Relaxed structures: In3Al4As4Sb3

One point defect at a time was put into In3Al4As4Sb3: As vacancy (site 3 of 4); Sb-on-In antisite (next to 4 Sb). The perfect cell has 42 atoms. Its lattice was held, and the atoms relaxed.

In3Al4As4Sb3 (P1), relaxed in r2SCAN:
42
Lattice="0.0008 7.4284 0.0001 -6.4336 3.7135 -0.0001 -2.1441 1.2381 24.5722" pbc="T T T"
Sb -2.145 1.238 0.445
Sb -4.289 4.952 0.445
Sb -6.433 8.666 0.445
In -2.144 1.238 3.252
In -4.289 4.952 3.252
In -6.433 8.666 3.252
Sb -4.289 2.476 4.421
Sb -6.434 6.19 4.421
Sb -2.144 6.19 4.421
Al -4.288 2.476 7.072
Al -6.433 6.19 7.072
Al -2.143 6.19 7.072
Sb -6.433 3.713 7.994
Sb -2.144 3.714 7.994
Sb -4.288 7.428 7.994
In -6.433 3.714 10.825
In -2.144 3.714 10.825
In -4.288 7.428 10.825
As -2.144 1.238 11.734
As -4.289 4.952 11.734
As -6.433 8.666 11.734
In -2.144 1.238 14.37
In -4.288 4.952 14.37
In -6.432 8.666 14.37
As -4.288 2.476 15.273
As -6.433 6.19 15.273
As -2.143 6.19 15.273
Al -4.289 2.476 17.721
Al -6.433 6.19 17.721
Al -2.144 6.191 17.721
As -6.434 3.714 18.435
As -2.144 3.714 18.435
As -4.289 7.428 18.435
Al -6.433 3.714 20.899
Al -2.144 3.714 20.899
Al -4.288 7.428 20.899
As -2.144 1.238 21.62
As -4.289 4.952 21.62
As -6.433 8.666 21.62
Al -2.144 1.238 24.088
Al -4.288 4.952 24.088
Al -6.433 8.666 24.088

In3Al4As4Sb3 (P1), relaxed in PBEsol:
42
Lattice="0.0007 7.4082 0 -6.4161 3.7035 0 -2.1385 1.2346 24.496" pbc="T T T"
Sb -2.139 1.234 0.436
Sb -4.278 4.938 0.436
Sb -6.416 8.642 0.436
In -2.139 1.235 3.223
In -4.277 4.939 3.223
In -6.415 8.643 3.223
Sb -6.417 6.172 4.41
Sb -2.139 6.173 4.41
Sb -4.277 9.877 4.41
Al -4.276 2.469 7.063
Al -6.415 6.173 7.063
Al -2.137 6.173 7.063
Sb -6.415 3.703 7.983
Sb -2.137 3.704 7.983
Sb -4.276 7.408 7.983
In -6.416 3.704 10.81
In -2.139 3.704 10.81
In -4.277 7.408 10.81
As -2.139 1.235 11.701
As -4.277 4.939 11.701
As -6.416 8.642 11.701
In -2.138 1.234 14.332
In -4.276 4.938 14.332
In -6.415 8.642 14.332
As -4.276 2.469 15.223
As -6.415 6.173 15.223
As -2.137 6.173 15.223
Al -4.278 2.469 17.671
Al -6.416 6.173 17.671
Al -2.139 6.174 17.671
As -6.417 3.704 18.371
As -2.139 3.704 18.371
As -4.277 7.408 18.371
Al -6.416 3.704 20.833
Al -2.139 3.704 20.834
Al -4.277 7.408 20.834
As -2.139 1.234 21.54
As -4.277 4.938 21.54
As -6.416 8.642 21.54
Al -2.139 1.234 24
Al -4.277 4.938 24
Al -6.416 8.642 24

A neutral As vacancy (site 3 of 4) in In3Al4As4Sb3 (P1), 42-atom cell, relaxed in r2SCAN:
41
Lattice="0.0008 7.4284 0.0001 -6.4336 3.7135 -0.0001 -2.1441 1.2381 24.5722" pbc="T T T"
Sb -4.287 4.952 0.407
Sb -6.433 8.665 0.385
Sb -2.143 8.664 0.407
In -4.283 4.955 3.23
In -6.439 8.669 3.213
In -2.143 8.661 3.231
Sb -6.434 6.194 4.441
Sb -4.293 9.901 4.441
Sb -2.141 6.188 4.464
Al -6.432 6.191 7.132
Al -4.288 9.903 7.132
Al -2.141 6.189 7.164
Sb -6.422 3.72 8.079
Sb -2.144 3.701 8.079
Sb -4.296 7.433 8.079
In -6.432 3.714 10.965
In -2.143 3.714 10.965
In -4.287 7.428 10.964
As -4.263 4.966 11.889
As -2.143 8.638 11.89
As -6.456 8.68 11.889
In -3.991 5.128 14.592
In -2.147 8.321 14.592
In -6.727 8.837 14.592
As -4.288 2.479 15.168
As -6.436 6.188 15.168
Al -2.144 6.191 17.475
Al -4.29 2.477 17.593
Al -6.434 6.19 17.593
As -2.145 3.736 18.312
As -4.271 7.418 18.313
As -6.452 11.132 18.312
Al -2.145 3.745 20.788
Al -4.263 7.413 20.789
Al -6.459 11.127 20.788
As -2.144 1.254 21.537
As -4.302 4.944 21.537
As -6.421 8.659 21.537
Al -2.143 1.245 24.015
Al -4.294 4.947 24.015
Al -6.426 8.662 24.015

A neutral As vacancy (site 3 of 4) in In3Al4As4Sb3 (P1), 42-atom cell, relaxed in PBEsol:
41
Lattice="0.0007 7.4082 0 -6.4161 3.7035 0 -2.1385 1.2346 24.496" pbc="T T T"
Sb -4.275 4.938 0.412
Sb -6.416 8.641 0.382
Sb -2.137 8.639 0.412
In -4.27 4.943 3.225
In -6.422 8.647 3.199
In -2.138 8.635 3.224
Sb -6.417 6.179 4.429
Sb -4.283 9.874 4.429
Sb -2.133 6.17 4.459
Al -6.414 6.175 7.115
Al -4.277 9.876 7.115
Al -2.134 6.172 7.155
Sb -6.402 3.712 8.072
Sb -2.138 3.689 8.072
Sb -4.286 7.414 8.071
In -2.137 3.708 10.944
In -4.271 7.406 10.942
In -6.417 11.11 10.944
As -4.253 4.953 11.874
As -2.137 8.616 11.874
As -6.436 8.655 11.873
In -3.956 5.13 14.567
In -2.142 8.271 14.566
In -6.731 8.825 14.567
As -4.277 2.474 15.1
As -6.419 6.171 15.1
Al -2.14 6.173 17.363
Al -4.279 2.47 17.531
Al -6.418 6.173 17.531
As -2.14 3.731 18.234
As -4.256 7.395 18.235
As -6.441 11.098 18.234
Al -2.139 3.738 20.712
Al -4.248 7.39 20.713
Al -6.446 11.094 20.712
As -2.139 1.254 21.457
As -4.295 4.928 21.457
As -6.4 8.633 21.457
Al -2.137 1.244 23.937
Al -4.285 4.932 23.937
Al -6.406 8.636 23.936

A neutral Sb-on-In antisite (next to 4 Sb) in In3Al4As4Sb3 (P1), 42-atom cell, relaxed in r2SCAN:
42
Lattice="0.0008 7.4284 0.0001 -6.4336 3.7135 -0.0001 -2.1441 1.2381 24.5722" pbc="T T T"
Sb -4.272 4.929 0.173
Sb -6.423 8.649 0.384
Sb -2.131 8.651 0.39
In -2.146 1.252 3.203
In -6.448 8.673 3.197
Sb -4.31 4.979 3.306
Sb -2.108 6.229 4.535
Sb -4.3 9.868 4.519
Sb -6.498 6.237 4.556
Al -4.295 2.481 7.172
Al -6.45 6.205 7.2
Al -2.143 6.202 7.184
Sb -6.434 3.723 8.072
Sb -2.16 3.727 8.078
Sb -4.293 7.436 8.068
In -6.427 3.72 10.899
In -2.153 3.722 10.903
In -4.289 7.427 10.896
As -2.145 1.24 11.765
As -4.29 4.957 11.784
As -6.433 8.669 11.765
In -4.287 4.952 14.409
In -6.433 8.669 14.393
In -2.147 8.665 14.393
As -6.437 6.191 15.257
As -2.141 6.191 15.274
As -4.288 9.902 15.274
Al -6.431 6.186 17.692
Al -2.139 6.187 17.714
Al -4.284 9.899 17.714
As -6.429 3.718 18.391
As -2.131 3.704 18.389
As -4.293 7.417 18.39
Al -6.429 3.719 20.846
Al -2.127 3.7 20.844
Al -4.296 7.414 20.845
As -4.254 4.926 21.532
As -2.168 8.643 21.537
As -6.428 8.69 21.54
Al -4.276 4.934 23.983
Al -6.419 8.646 23.993
Al -2.131 8.652 23.988

A neutral Sb-on-In antisite (next to 4 Sb) in In3Al4As4Sb3 (P1), 42-atom cell, relaxed in PBEsol:
42
Lattice="0.0007 7.4082 0 -6.4161 3.7035 0 -2.1385 1.2346 24.496" pbc="T T T"
Sb -4.268 4.925 0.203
Sb -6.409 8.632 0.387
Sb -2.13 8.633 0.389
In -2.138 1.242 3.186
In -6.422 8.645 3.184
Sb -4.287 4.954 3.279
Sb -6.474 6.212 4.525
Sb -2.09 6.209 4.512
Sb -4.281 9.828 4.503
Al -4.278 2.472 7.15
Al -6.421 6.179 7.167
Al -2.137 6.178 7.158
Sb -6.415 3.706 8.047
Sb -4.277 7.413 8.045
Sb -2.144 3.709 8.051
In -6.408 3.708 10.866
In -2.144 3.708 10.868
In -4.276 7.402 10.864
As -2.138 1.234 11.727
As -4.274 4.939 11.746
As -6.414 8.643 11.727
In -6.418 8.647 14.349
In -2.144 8.642 14.348
In -4.277 4.939 14.365
As -6.422 6.176 15.206
As -2.138 6.176 15.226
As -4.279 9.875 15.226
Al -6.416 6.172 17.644
Al -2.136 6.172 17.668
Al -4.275 9.874 17.668
As -6.414 3.711 18.331
As -2.129 3.697 18.33
As -4.284 7.4 18.33
Al -6.417 3.717 20.788
Al -2.125 3.694 20.786
Al -4.291 7.399 20.787
As -4.251 4.921 21.465
As -2.165 8.626 21.468
As -6.417 8.67 21.47
Al -4.265 4.926 23.914
Al -6.408 8.635 23.919
Al -2.135 8.632 23.916
